Relaxed structures: CaSnO3

In CaSnO3, one O atom in 24 (next to 1 Sn) was replaced by N or S. All runs used one cell of 40 atoms, in which the atoms and the lattice relaxed.

CaSnO3 (P21/c), relaxed in HSE06:
{"group": "P2_1/c", "cell": {"a": 6.428, "b": 5.512, "c": 7.31, "beta": 95.45}, "sites": [["Ca", "4e", 0.1117, 0.2286, 0.1631], ["O", "4e", 0.1133, 0.6799, 0.6114], ["O", "4e", 0.3062, 0.0866, 0.4514], ["O", "4e", 0.4344, 0.5619, 0.3327], ["Sn", "4e", 0.407, 0.7372, 0.0761]]}

CaSnO3 (P21/c), relaxed in r2SCAN:
{"group": "P2_1/c", "cell": {"a": 6.434, "b": 5.499, "c": 7.324, "beta": 95.78}, "sites": [["Ca", "4e", 0.1122, 0.2318, 0.1638], ["O", "4e", 0.1118, 0.68, 0.6114], ["O", "4e", 0.3054, 0.0868, 0.4498], ["O", "4e", 0.4321, 0.5605, 0.3319], ["Sn", "4e", 0.406, 0.7376, 0.0757]]}

CaSnO3 (P21/c), relaxed in r2SCAN+D3(BJ)-ATM:
{"group": "P2_1/c", "cell": {"a": 6.417, "b": 5.479, "c": 7.309, "beta": 95.9}, "sites": [["Ca", "4e", 0.112, 0.2333, 0.164], ["O", "4e", 0.1112, 0.68, 0.6115], ["O", "4e", 0.3051, 0.0868, 0.4491], ["O", "4e", 0.4312, 0.56, 0.3316], ["Sn", "4e", 0.4057, 0.7379, 0.0755]]}

N substituting for O (next to 1 Sn) in CaSnO3 (P21/c), 1 in 24, spin-polarized, relaxed in HSE06:
40
Lattice="-6.4444 -5.455 0.0682 6.507 -5.526 0.0065 -0.7553 5.4455 7.2415" pbc="T T T"
O -2.005 -8.691 0.412
O -1.963 -3.184 0.358
Sn 2.585 -4.079 0.558
Sn -3.835 -4.022 0.559
O 0.682 -4.553 0.837
N -5.804 -4.425 0.96
Ca 0.633 -6.84 1.221
Ca 0.549 -1.312 1.236
O -2.785 -5.779 1.278
O 3.628 -5.827 1.258
O 2.651 -3.151 2.436
O -3.884 -3.091 2.446
Ca -0.96 -4.075 2.462
Ca 5.385 -4.028 2.456
O -0.974 -7.229 2.915
O -1.033 -1.82 2.895
Sn -2.938 -1.322 3.115
Sn 3.554 -1.328 3.074
O 1.674 -0.546 3.25
O 1.703 -6.019 3.293
O -2.384 -4.987 4.047
O -2.396 0.45 4.043
Sn -4.271 -4.194 4.213
Sn 2.249 -4.235 4.204
O 0.263 1.71 4.417
O 0.334 -3.785 4.461
Ca 0.299 -1.525 4.844
O -3.347 -2.416 4.894
O 3.217 -2.436 4.85
Ca -6.199 -1.466 4.888
O 2.19 0.286 6.025
Ca -1.375 -4.163 6.051
O -4.266 0.295 6.058
Ca -1.318 1.176 6.083
O -1.369 -1.094 6.448
O 5.123 -0.948 6.459
Sn 3.216 -1.469 6.712
Sn -3.306 -1.47 6.761
O 1.366 -2.294 6.911
O 1.256 3.176 6.938

N substituting for O (next to 1 Sn) in CaSnO3 (P21/c), 1 in 24, spin-polarized, relaxed in PBEsol:
40
Lattice="-6.4054 -5.4523 0.0939 6.4869 -5.5463 -0.0076 -0.7837 5.4476 7.2341" pbc="T T T"
O -1.964 -8.703 0.436
O -1.944 -3.189 0.383
Sn 2.567 -4.091 0.545
Sn -3.842 -4.035 0.562
O 0.654 -4.565 0.846
N -5.812 -4.458 0.96
Ca 0.642 -6.844 1.229
O -2.734 -5.767 1.3
O 3.637 -5.827 1.26
Ca 0.558 -1.324 1.252
Ca 5.371 -4.052 2.438
O -3.927 -3.079 2.449
O 2.619 -3.149 2.424
Ca -0.961 -4.08 2.463
O -0.931 -7.247 2.921
O -1.017 -1.831 2.896
Sn -2.928 -1.322 3.127
Sn 3.552 -1.338 3.068
O 1.646 -0.57 3.238
O 1.675 -6.035 3.277
O -2.36 -4.983 4.068
O -2.38 0.456 4.054
Sn -4.272 -4.202 4.223
Sn 2.229 -4.246 4.192
O 0.217 1.709 4.422
O 0.309 -3.781 4.458
Ca 0.287 -1.526 4.849
O 3.246 -2.465 4.853
O -3.331 -2.427 4.904
Ca -6.169 -1.463 4.913
O 2.125 0.251 6.006
Ca -1.36 -4.157 6.064
O -4.285 0.274 6.05
Ca -1.342 1.176 6.083
O -1.353 -1.096 6.443
O 5.116 -0.941 6.452
Sn 3.193 -1.484 6.713
Sn -3.298 -1.473 6.776
O 1.32 -2.309 6.894
O 1.204 3.173 6.917

N substituting for O (next to 1 Sn) in CaSnO3 (P21/c), 1 in 24, spin-polarized, relaxed in r2SCAN:
40
Lattice="-6.4449 -5.4405 0.0891 6.5135 -5.5187 -0.0135 -0.7816 5.4344 7.2529" pbc="T T T"
O -1.999 -8.675 0.428
O -1.961 -3.176 0.38
Sn 2.581 -4.074 0.546
Sn -3.848 -4.019 0.566
O 0.671 -4.542 0.836
N -5.822 -4.424 0.974
Ca 0.64 -6.839 1.228
Ca 0.55 -1.332 1.245
O -2.777 -5.759 1.294
O 3.635 -5.812 1.254
Ca 5.385 -4.037 2.439
O 2.637 -3.139 2.425
Ca -0.966 -4.084 2.465
O -3.92 -3.077 2.454
O -0.966 -7.208 2.921
O -1.036 -1.817 2.906
Sn -2.946 -1.32 3.13
Sn 3.556 -1.328 3.07
O 1.663 -0.554 3.242
O 1.691 -6.007 3.282
O -2.391 -4.97 4.069
O -2.405 0.451 4.063
Sn -4.292 -4.184 4.23
Sn 2.237 -4.224 4.199
O 0.236 1.702 4.422
O 0.317 -3.777 4.465
O -3.357 -2.414 4.914
O 3.232 -2.442 4.854
Ca 0.284 -1.503 4.855
Ca -6.211 -1.443 4.921
O 2.154 0.273 6.019
Ca -1.383 -4.13 6.063
O -4.292 0.29 6.07
Ca -1.346 1.191 6.091
O -1.379 -1.096 6.46
O 5.118 -0.941 6.456
Sn 3.204 -1.466 6.715
Sn -3.322 -1.464 6.783
O 1.341 -2.292 6.904
O 1.227 3.17 6.931

N substituting for O (next to 1 Sn) in CaSnO3 (P21/c), 1 in 24, spin-polarized, relaxed in r2SCAN+D3(BJ)-ATM:
40
Lattice="-6.4285 -5.4195 0.0959 6.4972 -5.4979 -0.022 -0.7885 5.4147 7.2388" pbc="T T T"
O -1.993 -8.643 0.434
O -1.954 -3.163 0.388
Sn 2.571 -4.061 0.54
Sn -3.841 -4.006 0.568
O 0.664 -4.525 0.834
N -5.812 -4.409 0.977
Ca 0.639 -6.822 1.224
O 3.627 -5.788 1.247
Ca 0.548 -1.336 1.243
O -2.769 -5.734 1.295
Ca 5.372 -4.029 2.427
O -3.924 -3.062 2.449
O 2.62 -3.123 2.414
Ca -0.963 -4.077 2.461
O -0.963 -7.179 2.913
O -1.034 -1.81 2.9
Sn -2.942 -1.317 3.127
Sn 3.546 -1.324 3.059
O 1.654 -0.553 3.231
O 1.68 -5.983 3.268
O -2.388 -4.949 4.066
O -2.402 0.449 4.06
Sn -4.289 -4.166 4.224
Sn 2.226 -4.205 4.185
O 0.226 1.696 4.413
O 0.309 -3.761 4.456
O 3.231 -2.438 4.842
Ca 0.275 -1.486 4.845
O -3.349 -2.407 4.908
Ca -6.204 -1.428 4.918
O 2.133 0.268 6.001
Ca -1.382 -4.1 6.052
O -4.291 0.288 6.06
Ca -1.35 1.195 6.08
O -1.38 -1.094 6.448
O 5.102 -0.932 6.437
Sn 3.191 -1.458 6.697
Sn -3.321 -1.457 6.773
O 1.328 -2.284 6.88
O 1.213 3.159 6.909

S substituting for O (next to 1 Sn) in CaSnO3 (P21/c), 1 in 24, relaxed in HSE06:
40
Lattice="-6.5866 -5.5021 0.0306 6.581 -5.4956 -0.0084 -0.7197 5.484 7.3099" pbc="T T T"
O -2.131 -8.708 0.382
O -1.911 -3.153 0.363
Sn 2.618 -4.057 0.545
Sn -3.749 -4.009 0.56
O 0.702 -4.522 0.817
S -6.039 -4.356 0.87
Ca 0.639 -6.863 1.195
O 3.663 -5.821 1.236
Ca 0.389 -1.495 1.162
O -2.825 -5.784 1.256
O -3.864 -3.085 2.449
Ca -0.969 -4.174 2.494
O 2.726 -3.154 2.453
Ca 5.295 -3.86 2.609
O -1.062 -7.13 2.92
O -1.059 -1.902 2.949
Sn -2.958 -1.343 3.128
Sn 3.563 -1.274 3.089
O 1.74 -6.015 3.311
O 1.682 -0.532 3.294
O -2.524 -4.984 3.996
O -2.427 0.409 4.086
Sn -4.414 -4.19 4.174
Sn 2.278 -4.232 4.226
O 0.336 -3.845 4.476
O 0.274 1.783 4.473
O -3.403 -2.437 4.927
O 3.243 -2.424 4.851
Ca 0.295 -1.577 4.859
Ca -6.314 -1.443 4.906
Ca -1.605 -4.149 5.916
O -4.171 0.368 6.122
O 2.281 0.381 6.059
Ca -1.326 1.166 6.126
O 5.167 -0.946 6.393
O -1.38 -1.099 6.498
Sn 3.277 -1.396 6.711
Sn -3.346 -1.458 6.791
O 1.472 -2.237 6.948
O 1.328 3.275 7.02

S substituting for O (next to 1 Sn) in CaSnO3 (P21/c), 1 in 24, relaxed in PBEsol:
40
Lattice="-6.5542 -5.5106 0.0463 6.5539 -5.5105 -0.0214 -0.7349 5.4942 7.3045" pbc="T T T"
O -2.101 -8.737 0.397
O -1.879 -3.158 0.376
Sn 2.592 -4.072 0.531
Sn -3.74 -4.015 0.561
O 0.672 -4.552 0.819
S 0.517 -9.86 0.875
Ca 0.641 -6.884 1.205
O 3.673 -5.822 1.235
Ca 0.394 -1.473 1.175
O -2.772 -5.779 1.265
O 2.701 -3.162 2.441
O -3.877 -3.072 2.447
Ca -0.966 -4.176 2.486
Ca 5.249 -3.866 2.605
O -1.031 -7.151 2.921
O -1.032 -1.911 2.951
Sn -2.939 -1.344 3.139
Sn 3.552 -1.277 3.079
O 1.707 -6.034 3.294
O 1.646 -0.546 3.26
O -2.509 -4.984 3.997
O -2.411 0.408 4.11
Sn -4.421 -4.2 4.166
Sn 2.247 -4.245 4.215
O 0.297 -3.848 4.481
O 0.227 1.786 4.474
O 3.248 -2.444 4.845
O -3.39 -2.455 4.935
Ca 0.293 -1.581 4.863
Ca -6.289 -1.451 4.924
Ca -1.604 -4.15 5.909
O 2.23 0.363 6.035
O -4.192 0.352 6.122
Ca -1.335 1.157 6.129
O 5.161 -0.93 6.376
O -1.358 -1.113 6.488
Sn 3.263 -1.4 6.702
Sn -3.335 -1.466 6.799
O 1.437 -2.242 6.927
O 1.284 3.283 7.009

S substituting for O (next to 1 Sn) in CaSnO3 (P21/c), 1 in 24, relaxed in r2SCAN:
40
Lattice="-6.5896 -5.4904 0.0518 6.5898 -5.4909 -0.022 -0.7425 5.4711 7.314" pbc="T T T"
O -2.126 -8.698 0.397
O -1.904 -3.142 0.383
Sn 2.614 -4.055 0.534
Sn -3.756 -4 0.57
O 0.69 -4.509 0.82
S -6.049 -4.36 0.895
Ca 0.645 -6.86 1.21
O 3.683 -5.805 1.237
Ca 0.386 -1.518 1.174
O -2.808 -5.764 1.272
O 2.721 -3.152 2.444
Ca -0.981 -4.185 2.497
O -3.879 -3.076 2.458
Ca 5.287 -3.868 2.592
O -1.055 -7.115 2.93
O -1.059 -1.905 2.97
Sn -2.962 -1.342 3.143
Sn 3.565 -1.277 3.083
O 1.731 -6.01 3.296
O 1.67 -0.545 3.276
O -2.536 -4.973 4.017
O -2.438 0.409 4.107
Sn -4.437 -4.185 4.185
Sn 2.265 -4.228 4.222
O 0.317 -3.848 4.489
O 0.247 1.773 4.47
O -3.424 -2.436 4.944
O 3.243 -2.43 4.853
Ca 0.295 -1.561 4.875
Ca -6.32 -1.427 4.937
Ca -1.609 -4.124 5.923
O 2.242 0.364 6.049
O -4.2 0.361 6.133
Ca -1.349 1.174 6.127
O 5.165 -0.953 6.377
O -1.387 -1.11 6.505
Sn 3.271 -1.396 6.711
Sn -3.361 -1.457 6.809
O 1.454 -2.236 6.948
O 1.303 3.268 7.015

S substituting for O (next to 1 Sn) in CaSnO3 (P21/c), 1 in 24, relaxed in r2SCAN+D3(BJ)-ATM:
40
Lattice="-6.5717 -5.4689 0.0602 6.574 -5.4719 -0.0292 -0.7505 5.4503 7.2953" pbc="T T T"
O -2.117 -8.668 0.402
O -1.897 -3.129 0.39
Sn 2.605 -4.042 0.527
Sn -3.75 -3.986 0.572
O 0.683 -4.491 0.819
S -6.036 -4.349 0.904
Ca 0.644 -6.842 1.209
O 3.678 -5.781 1.232
Ca 0.387 -1.524 1.177
O -2.797 -5.74 1.274
O 2.707 -3.139 2.431
Ca -0.978 -4.18 2.492
O -3.878 -3.06 2.453
Ca 5.271 -3.859 2.579
O -1.049 -7.085 2.923
O -1.056 -1.901 2.967
Sn -2.955 -1.338 3.14
Sn 3.555 -1.275 3.072
O 1.721 -5.987 3.279
O 1.659 -0.548 3.259
O -2.534 -4.952 4.013
O -2.435 0.408 4.105
Sn -4.435 -4.168 4.176
Sn 2.253 -4.211 4.207
O 0.308 -3.836 4.481
O 0.235 1.766 4.457
O 3.237 -2.426 4.839
O -3.423 -2.427 4.936
Ca 0.289 -1.546 4.866
Ca -6.305 -1.412 4.936
Ca -1.604 -4.098 5.908
O 2.218 0.356 6.026
O -4.204 0.356 6.119
Ca -1.352 1.178 6.112
O 5.15 -0.951 6.352
O -1.387 -1.108 6.489
Sn 3.259 -1.39 6.691
Sn -3.358 -1.45 6.797
O 1.44 -2.229 6.924
O 1.289 3.255 6.991
